Crystal record: In2AsP (Imm2)

This crystal was built from InP (Fm-3m) by making a 2 + 2 superlattice of P and As (001) planes, then rearranging the As and P atoms into a pattern of space group Imm2.

The geometry is from r2SCAN (VASP, 450 eV cutoff) under symmetry constraints. Values from PBEsol (GPAW) follow a separate relaxation.

Computing times, on virtual CPUs of a shared Intel Xeon server
Method | k-points | One run
r2SCAN (VASP) | 5×5×5 | not given
r2SCAN (GPAW) | 5×5×5 | 88 min on 8 CPUs
PBEsol (GPAW) | 5×5×5 | 4.6 min on 8 CPUs
HSE06 (VASP) | 6×6×6 | not given
One run is the wall time to compute the 16-atom cell from scratch, at fixed geometry with those k-points, plus any analysis of its bands, orbitals and charges, which differs between methods. HSE06 (VASP) takes its exact exchange from every second k-point along each axis.

The formation energy's elemental references include orthorhombic P. The density of states is a broadened average over interpolated bands, and can be 20% or more from the value at the Fermi level itself. The k-mesh alone can make changes of about 3% in the density of states, so its trend here is hardly resolved.

data_In2AsP
_symmetry_space_group_name_H-M 'Imm2'
_symmetry_Int_Tables_number 44
_cell_length_a 5.601
_cell_length_b 5.602
_cell_length_c 22.347
_cell_angle_alpha 90
_cell_angle_beta 90
_cell_angle_gamma 90
loop_
_atom_site_label
_atom_site_fract_x
_atom_site_fract_y
_atom_site_fract_z
As1 0.5 0 0.0016
As2 0.5 0 0.4985
As3 0 0.5 0.2494
P1 0.5 0 0.249
As4 0 0 0.8742
P2 0 0 0.3737
P3 0 0 0.6241
P4 0 0 0.1268
In1 0 0 0.0043
In2 0 0 0.4985
In3 0 0 0.7459
In4 0 0 0.2504
In5 0 0.5 0.3755
In6 0.5 0 0.3706
In7 0 0.5 0.124
In8 0.5 0 0.1282

Property | Method and value
Formation energy (eV/atom) | r2SCAN gives −0.109, PBEsol gives −0.045
Volume per atom (Å³) | r2SCAN gives 21.91, PBEsol gives 21.39
Density of states within 0.4 eV of E_F (states/eV per atom) | r2SCAN gives 0.44, PBEsol gives 0.45

It has no band gap in r2SCAN, and the states at the Fermi level are mainly As p and P p. It has none in HSE06 either. The tight-binding model GFN1-xTB has no result, as it failed a test of convergence.

A sample of this composition has been made, with a cell that fits F-43m (quoted by Kekelidze et al., 2022).

At 0 K, the machine-learned potential PET-OMAD-S finds no imaginary vibration in a supercell of 64 atoms.